Relaxed structures: Zr3N4

In Zr3N4, every N atom was replaced by P or As. Each began in the structure of Zr3N4, and the atoms and the lattice relaxed within its symmetry.

Zr3N4 (I-43d), relaxed in r2SCAN (VASP):
{"group": "I-43d", "cell": {"a": 6.776}, "sites": [["N", "16c", 0.0653, 0.4347, 0.5653], ["Zr", "12b", 0, 0.25, 0.875]]}

Zr3N4 (I-43d), relaxed in LDA (VASP):
{"group": "I-43d", "cell": {"a": 6.665}, "sites": [["N", "16c", 0.0719, 0.4281, 0.5719], ["Zr", "12b", 0, 0.25, 0.875]]}

Zr3N4 (I-43d), relaxed in SCAN (VASP):
{"group": "I-43d", "cell": {"a": 6.766}, "sites": [["N", "16c", 0.0658, 0.4342, 0.5658], ["Zr", "12b", 0, 0.25, 0.875]]}

Zr3P4 (I-43d), relaxed in PBEsol (Quantum ESPRESSO):
{"group": "I-43d", "cell": {"a": 7.796}, "sites": [["P", "16c", 0.0809, 0.4191, 0.5809], ["Zr", "12b", 0, 0.25, 0.875]]}

Zr3P4 (I-43d), relaxed in LDA (VASP):
{"group": "I-43d", "cell": {"a": 7.759}, "sites": [["P", "16c", 0.0809, 0.4191, 0.5809], ["Zr", "12b", 0, 0.25, 0.875]]}

Zr3P4 (I-43d), relaxed in SCAN (VASP):
{"group": "I-43d", "cell": {"a": 7.874}, "sites": [["P", "16c", 0.0803, 0.4197, 0.5803], ["Zr", "12b", 0, 0.25, 0.875]]}

Zr3As4 (I-43d), relaxed in LDA (VASP):
{"group": "I-43d", "cell": {"a": 8.031}, "sites": [["As", "16c", 0.0801, 0.4199, 0.5801], ["Zr", "12b", 0, 0.25, 0.875]]}

Zr3As4 (I-43d), relaxed in SCAN (VASP):
{"group": "I-43d", "cell": {"a": 8.134}, "sites": [["As", "16c", 0.0801, 0.4199, 0.5801], ["Zr", "12b", 0, 0.25, 0.875]]}
